Relaxed structures: UCo4Sn

A uniaxial stress strained UCo4Sn along [111]. Positive strain is tensile. The atoms and the rest of the lattice relaxed, so that the only stress is the imposed one.

UCo4Sn (F-43m), unstable to distortion according to a learned potential, relaxed in r2SCAN:
{"group": "F-43m", "cell": {"a": 6.888}, "sites": [["Co", "16e", 0.123, 0.123, 0.623], ["Sn", "4c", 0.25, 0.25, 0.25], ["U", "4a", 0, 0, 0]]}

UCo4Sn (F-43m), unstable to distortion according to a learned potential, relaxed in PBEsol+SOC:
{"group": "F-43m", "cell": {"a": 6.86}, "sites": [["Co", "16e", 0.1235, 0.1235, 0.3765], ["Sn", "4d", 0.25, 0.25, 0.75], ["U", "4a", 0, 0, 0]]}

UCo4Sn (F-43m), unstable to distortion according to a learned potential, relaxed in HISS:
{"group": "F-43m", "cell": {"a": 6.822}, "sites": [["Co", "16e", 0.1229, 0.1229, 0.3771], ["Sn", "4d", 0.25, 0.25, 0.75], ["U", "4a", 0, 0, 0]]}

UCo4Sn (F-43m), +0.5% uniaxial strain along [111], relaxed in r2SCAN:
{"group": "R3m", "cell": {"a": 4.863, "c": 11.99}, "sites": [["Co", "3a", 0, 0, 0.377], ["Co", "9b", 0.1693, 0.3385, 0.2077], ["Sn", "3a", 0, 0, 0.7504], ["U", "3a", 0, 0, 0.9995]]}

UCo4Sn (F-43m), +0.5% uniaxial strain along [111], relaxed in PBEsol:
{"group": "R3m", "cell": {"a": 4.842, "c": 11.939}, "sites": [["Co", "3a", 0, 0, 0.6232], ["Co", "9b", 0.0045, 0.5023, 0.1256], ["Sn", "3a", 0, 0, 0.2496], ["U", "3a", 0, 0, 0.0005]]}

UCo4Sn (F-43m), +0.5% uniaxial strain along [111], relaxed in PBEsol+SOC:
{"group": "R3m", "cell": {"a": 4.843, "c": 11.941}, "sites": [["Co", "3a", 0, 0, 0.3766], ["Co", "9b", 0.1687, 0.3373, 0.2078], ["Sn", "3a", 0, 0, 0.7505], ["U", "3a", 0, 0, 0.9996]]}

UCo4Sn (F-43m), +0.5% uniaxial strain along [111], relaxed in HISS:
{"group": "R3m", "cell": {"a": 4.816, "c": 11.875}, "sites": [["Co", "3a", 0, 0, 0.6229], ["Co", "9b", 0.0056, 0.5028, 0.1257], ["Sn", "3a", 0, 0, 0.2496], ["U", "3a", 0, 0, 0.0005]]}

UCo4Sn (F-43m), +0.5% uniaxial strain along [111], relaxed in HSE06:
{"group": "R3m", "cell": {"a": 4.838, "c": 11.927}, "sites": [["Co", "3a", 0, 0, 0.6231], ["Co", "9b", 0.0052, 0.5026, 0.1256], ["Sn", "3a", 0, 0, 0.2496], ["U", "3a", 0, 0, 0.0005]]}

UCo4Sn (F-43m), +1% uniaxial strain along [111], relaxed in r2SCAN:
{"group": "R3m", "cell": {"a": 4.855, "c": 12.05}, "sites": [["Co", "3a", 0, 0, 0.3771], ["Co", "9b", 0.1692, 0.3385, 0.2077], ["Sn", "3a", 0, 0, 0.7509], ["U", "3a", 0, 0, 0.999]]}

UCo4Sn (F-43m), +1% uniaxial strain along [111], relaxed in PBEsol:
{"group": "R3m", "cell": {"a": 4.834, "c": 11.999}, "sites": [["Co", "3a", 0, 0, 0.6232], ["Co", "9b", 0.0045, 0.5022, 0.1256], ["Sn", "3a", 0, 0, 0.2491], ["U", "3a", 0, 0, 0.0009]]}

UCo4Sn (F-43m), +1% uniaxial strain along [111], relaxed in PBEsol+SOC:
{"group": "R3m", "cell": {"a": 4.835, "c": 12.0}, "sites": [["Co", "3a", 0, 0, 0.3766], ["Co", "9b", 0.1686, 0.3373, 0.2078], ["Sn", "3a", 0, 0, 0.7509], ["U", "3a", 0, 0, 0.9991]]}

UCo4Sn (F-43m), +1% uniaxial strain along [111], relaxed in HISS:
{"group": "R3m", "cell": {"a": 4.809, "c": 11.934}, "sites": [["Co", "3a", 0, 0, 0.6229], ["Co", "9b", 0.0057, 0.5028, 0.1256], ["Sn", "3a", 0, 0, 0.2492], ["U", "3a", 0, 0, 0.001]]}

UCo4Sn (F-43m), +1% uniaxial strain along [111], relaxed in HSE06:
{"group": "R3m", "cell": {"a": 4.83, "c": 11.987}, "sites": [["Co", "3a", 0, 0, 0.623], ["Co", "9b", 0.0053, 0.5026, 0.1255], ["Sn", "3a", 0, 0, 0.2492], ["U", "3a", 0, 0, 0.0011]]}

UCo4Sn (F-43m), +1.5% uniaxial strain along [111], relaxed in r2SCAN:
{"group": "R3m", "cell": {"a": 4.847, "c": 12.11}, "sites": [["Co", "3a", 0, 0, 0.3771], ["Co", "9b", 0.1692, 0.3384, 0.2076], ["Sn", "3a", 0, 0, 0.7514], ["U", "3a", 0, 0, 0.9986]]}

UCo4Sn (F-43m), +1.5% uniaxial strain along [111], relaxed in PBEsol:
{"group": "R3m", "cell": {"a": 4.826, "c": 12.058}, "sites": [["Co", "3a", 0, 0, 0.3769], ["Co", "9b", 0.1689, 0.3377, 0.2077], ["Sn", "3a", 0, 0, 0.7514], ["U", "3a", 0, 0, 0.9986]]}

UCo4Sn (F-43m), +1.5% uniaxial strain along [111], relaxed in PBEsol+SOC:
{"group": "R3m", "cell": {"a": 4.827, "c": 12.06}, "sites": [["Co", "3a", 0, 0, 0.6234], ["Co", "9b", 0.0039, 0.502, 0.1256], ["Sn", "3a", 0, 0, 0.2486], ["U", "3a", 0, 0, 0.0013]]}

UCo4Sn (F-43m), +1.5% uniaxial strain along [111], relaxed in HISS:
{"group": "R3m", "cell": {"a": 4.802, "c": 11.993}, "sites": [["Co", "3a", 0, 0, 0.6229], ["Co", "9b", 0.0057, 0.5028, 0.1256], ["Sn", "3a", 0, 0, 0.2488], ["U", "3a", 0, 0, 0.0015]]}

UCo4Sn (F-43m), +1.5% uniaxial strain along [111], relaxed in HSE06:
{"group": "R3m", "cell": {"a": 4.823, "c": 12.046}, "sites": [["Co", "3a", 0, 0, 0.377], ["Co", "9b", 0.1693, 0.3386, 0.2078], ["Sn", "3a", 0, 0, 0.7512], ["U", "3a", 0, 0, 0.9984]]}

UCo4Sn (F-43m), +1.5% uniaxial strain along [111], other dimensions held, relaxed in r2SCAN:
{"group": "R3m", "cell": {"a": 4.871, "c": 12.11}, "sites": [["Co", "3a", 0, 0, 0.3771], ["Co", "9b", 0.1693, 0.3386, 0.2077], ["Sn", "3a", 0, 0, 0.751], ["U", "3a", 0, 0, 0.9989]]}

UCo4Sn (F-43m), +1.5% uniaxial strain along [111], other dimensions held, relaxed in PBEsol:
{"group": "R3m", "cell": {"a": 4.85, "c": 12.058}, "sites": [["Co", "3a", 0, 0, 0.3769], ["Co", "9b", 0.1689, 0.3379, 0.2077], ["Sn", "3a", 0, 0, 0.751], ["U", "3a", 0, 0, 0.9989]]}

UCo4Sn (F-43m), +1.5% uniaxial strain along [111], other dimensions held, relaxed in PBEsol+SOC:
{"group": "R3m", "cell": {"a": 4.851, "c": 12.06}, "sites": [["Co", "3a", 0, 0, 0.3766], ["Co", "9b", 0.1687, 0.3373, 0.2078], ["Sn", "3a", 0, 0, 0.7511], ["U", "3a", 0, 0, 0.999]]}

UCo4Sn (F-43m), +1.5% uniaxial strain along [111], other dimensions held, relaxed in HISS:
{"group": "R3m", "cell": {"a": 4.824, "c": 11.993}, "sites": [["Co", "3a", 0, 0, 0.6229], ["Co", "9b", 0.0058, 0.5029, 0.1256], ["Sn", "3a", 0, 0, 0.2491], ["U", "3a", 0, 0, 0.0012]]}

UCo4Sn (F-43m), +1.5% uniaxial strain along [111], other dimensions held, relaxed in HSE06:
{"group": "R3m", "cell": {"a": 4.845, "c": 12.046}, "sites": [["Co", "3a", 0, 0, 0.377], ["Co", "9b", 0.1694, 0.3387, 0.2078], ["Sn", "3a", 0, 0, 0.7509], ["U", "3a", 0, 0, 0.9987]]}
